Computed properties of MnFe5Ga6 (Immm)

This crystal was derived from MnCo5Ga6 (Immm) by replacing Co by Fe.

How was it computed?
We optimised the atoms and lattice with plane-wave PBEsol, keeping the symmetry. We then ran the hybrid HSE06 on the result. For comparison we relaxed it with the machine-learned potential PET-OMat-S.

Computing times, on virtual CPUs of a shared AMD EPYC server
Method | k-points | One run
PBEsol | 8×8×8 | 2 min on 2 CPUs
r2SCAN | 8×8×8 | 97 s on 2 CPUs
HSE06 | 8×8×8 | 2.5 min on 16 CPUs
HSE03 | 8×8×8 | 2.2 min on 16 CPUs
PET-OMat-S | n/a | under 1 s on 1 CPU
One run is the wall time to compute the 12-atom cell from scratch, at fixed geometry with those k-points, plus any analysis of its bands, orbitals and charges, which differs between methods.

The cell's proportions changed by 33% as it relaxed. The formation energy's elemental references include antiferromagnetic fcc Mn. HSE06 tends to make a metal's bands too wide and its moments too large, so a GGA is often nearer to measurement. Bulk MnFe5Ga6 was computed with parallel spins. At its relaxed geometry under PBEsol, the lower of two antiparallel starts ends about 50 meV per magnetic atom lower, so the moment, gap and stability given are not the ground state's.

Where are the atoms?
The crystal is orthorhombic, Immm (No. 71), with a = 3.702 Å, b = 7.158 Å, c = 11.093 Å. Its sites are Mn 2a (0, 0, 0); Fe 2d (0, 1/2, 0), 4i (0, 0, 0.3311), 4j (1/2, 0, 0.1671); Ga 4h (0, 0.247, 1/2), 8l (0, 0.251, 0.1673).

What does the calculation predict?
Property | Method and value
Formation energy (eV/atom) | PBEsol gives −0.110, PET-OMat-S gives −0.075
Spin moment per atom (μB) | PBEsol gives 0.89, HSE06 gives 1.33
Volume per atom (Å³) | PBEsol gives 12.25, PET-OMat-S gives 12.95
Bulk modulus (GPa) | PET-OMat-S gives 96

It has no band gap in PBEsol, and the states at the Fermi level are mainly Fe d. It has none in HSE06 or HSE03 either.

What is known of its stability?
At 0 K, PET-OMat-S finds no imaginary vibration in a supercell of 48 atoms.